Relaxed structures: Ti8Al

Films of Ti8Al with (001) faces were cut to different thicknesses. Each has the bulk's composition, and bare surfaces. The in-plane lattice was held at the bulk's, and all atoms relaxed.

Ti8Al (I4/mmm), relaxed in PBEsol:
{"group": "I4/mmm", "cell": {"a": 8.687, "c": 3.931}, "sites": [["Al", "2a", 0, 0, 0], ["Ti", "8h", 0.1661, 0.1661, 0.5], ["Ti", "8i", 0, 0.3332, 0]]}

The (001) surface of Ti8Al (I4/mmm), 3.9 Å film, relaxed in r2SCAN:
18
Lattice="8.7689 0 0 0 8.7689 0 0 0 14.9658" pbc="T T F"
Al 4.384 4.384 6.495
Ti 4.384 1.465 6.564
Ti 1.465 4.384 6.564
Ti 7.304 4.384 6.564
Ti 4.384 7.304 6.564
Ti 1.444 1.444 6.685
Ti 7.325 1.444 6.685
Ti 1.444 7.325 6.685
Ti 7.325 7.325 6.685
Ti 2.941 2.941 8.281
Ti 5.828 2.941 8.281
Ti 2.941 5.828 8.281
Ti 5.828 5.828 8.281
Ti 2.92 0 8.402
Ti 5.849 0 8.402
Ti 0 2.92 8.402
Ti 0 5.849 8.402
Al 0 0 8.471

The (001) surface of Ti8Al (I4/mmm), 3.9 Å film, relaxed in PBEsol:
18
Lattice="8.6865 0 0 0 8.6865 0 0 0 14.9658" pbc="T T F"
Al 4.343 4.343 6.495
Ti 4.343 1.445 6.564
Ti 1.445 4.343 6.564
Ti 7.242 4.343 6.564
Ti 4.343 7.242 6.564
Ti 1.436 1.436 6.688
Ti 7.251 1.436 6.688
Ti 1.436 7.251 6.688
Ti 7.251 7.251 6.688
Ti 2.907 2.907 8.278
Ti 5.779 2.907 8.278
Ti 2.907 5.779 8.278
Ti 5.779 5.779 8.278
Ti 2.899 0 8.402
Ti 5.788 0 8.402
Ti 0 2.899 8.402
Ti 0 5.788 8.402
Al 0 0 8.471

The (001) surface of Ti8Al (I4/mmm), 5.9 Å film, relaxed in r2SCAN:
27
Lattice="8.7689 0 0 0 8.7689 0 0 0 16.9315" pbc="T T F"
Ti 1.416 1.416 6.623
Ti 7.353 1.416 6.623
Al 4.384 4.384 6.584
Ti 1.416 7.353 6.623
Ti 7.353 7.353 6.623
Ti 4.384 1.486 6.66
Ti 1.486 4.384 6.66
Ti 7.283 4.384 6.66
Ti 4.384 7.283 6.66
Al 0 0 8.466
Ti 2.841 0 8.466
Ti 5.928 0 8.466
Ti 0 2.841 8.466
Ti 2.835 2.835 8.466
Ti 5.934 2.835 8.466
Ti 0 5.928 8.466
Ti 2.835 5.934 8.466
Ti 5.934 5.934 8.466
Ti 1.416 1.416 10.308
Ti 7.353 1.416 10.308
Ti 4.384 1.486 10.272
Ti 1.486 4.384 10.272
Al 4.384 4.384 10.348
Ti 7.283 4.384 10.272
Ti 4.384 7.283 10.272
Ti 1.416 7.353 10.308
Ti 7.353 7.353 10.308

The (001) surface of Ti8Al (I4/mmm), 5.9 Å film, relaxed in PBEsol:
27
Lattice="8.6865 0 0 0 8.6865 0 0 0 16.9315" pbc="T T F"
Ti 1.408 1.408 6.632
Ti 7.279 1.408 6.632
Al 4.343 4.343 6.554
Ti 1.408 7.279 6.632
Ti 7.279 7.279 6.632
Ti 4.343 1.466 6.676
Ti 1.466 4.343 6.676
Ti 7.22 4.343 6.676
Ti 4.343 7.22 6.676
Al 0 0 8.466
Ti 2.812 0 8.466
Ti 5.874 0 8.466
Ti 0 2.812 8.466
Ti 2.819 2.819 8.466
Ti 5.867 2.819 8.466
Ti 0 5.874 8.466
Ti 2.819 5.867 8.466
Ti 5.867 5.867 8.466
Ti 1.408 1.408 10.299
Ti 7.279 1.408 10.299
Ti 4.343 1.466 10.255
Ti 1.466 4.343 10.255
Ti 7.22 4.343 10.255
Ti 4.343 7.22 10.255
Ti 1.408 7.279 10.299
Ti 7.279 7.279 10.299
Al 4.343 4.343 10.378

The (001) surface of Ti8Al (I4/mmm), 7.9 Å film, relaxed in r2SCAN:
36
Lattice="8.7689 0 0 0 8.7689 0 0 0 18.8973" pbc="T T F"
Ti 4.384 1.509 6.528
Ti 1.509 4.384 6.528
Al 4.384 4.384 6.455
Ti 7.26 4.384 6.528
Ti 4.384 7.26 6.528
Ti 1.412 1.412 6.634
Ti 7.357 1.412 6.634
Ti 1.412 7.357 6.634
Ti 7.357 7.357 6.634
Ti 2.944 0 8.396
Ti 5.825 0 8.396
Ti 0 2.944 8.396
Ti 2.9 2.9 8.387
Ti 5.869 2.9 8.387
Ti 0 5.825 8.396
Ti 2.9 5.869 8.387
Ti 5.869 5.869 8.387
Al 0 0 8.494
Al 4.384 4.384 10.403
Ti 4.384 1.441 10.501
Ti 1.485 1.485 10.511
Ti 7.284 1.485 10.511
Ti 1.441 4.384 10.501
Ti 7.328 4.384 10.501
Ti 1.485 7.284 10.511
Ti 4.384 7.328 10.501
Ti 7.284 7.284 10.511
Ti 2.972 2.972 12.264
Ti 5.797 2.972 12.264
Ti 2.972 5.797 12.264
Ti 5.797 5.797 12.264
Al 0 0 12.443
Ti 2.875 0 12.369
Ti 5.894 0 12.369
Ti 0 2.875 12.369
Ti 0 5.894 12.369

The (001) surface of Ti8Al (I4/mmm), 7.9 Å film, relaxed in PBEsol:
36
Lattice="8.6865 0 0 0 8.6865 0 0 0 18.8973" pbc="T T F"
Al 4.343 4.343 6.468
Ti 4.343 1.486 6.579
Ti 1.486 4.343 6.579
Ti 7.2 4.343 6.579
Ti 4.343 7.2 6.579
Ti 1.408 1.408 6.664
Ti 7.279 1.408 6.664
Ti 1.408 7.279 6.664
Ti 7.279 7.279 6.664
Ti 2.893 0 8.431
Ti 5.794 0 8.431
Ti 0 2.893 8.431
Ti 2.871 2.871 8.397
Ti 5.815 2.871 8.397
Ti 0 5.794 8.431
Ti 2.871 5.815 8.397
Ti 5.815 5.815 8.397
Al 0 0 8.514
Al 4.343 4.343 10.383
Ti 1.472 1.472 10.5
Ti 4.343 1.45 10.466
Ti 7.215 1.472 10.5
Ti 1.45 4.343 10.466
Ti 7.236 4.343 10.466
Ti 1.472 7.215 10.5
Ti 4.343 7.236 10.466
Ti 7.215 7.215 10.5
Ti 2.936 2.936 12.234
Ti 5.751 2.936 12.234
Ti 2.936 5.751 12.234
Ti 5.751 5.751 12.234
Ti 2.857 0 12.318
Ti 5.829 0 12.318
Ti 0 2.857 12.318
Ti 0 5.829 12.318
Al 0 0 12.429
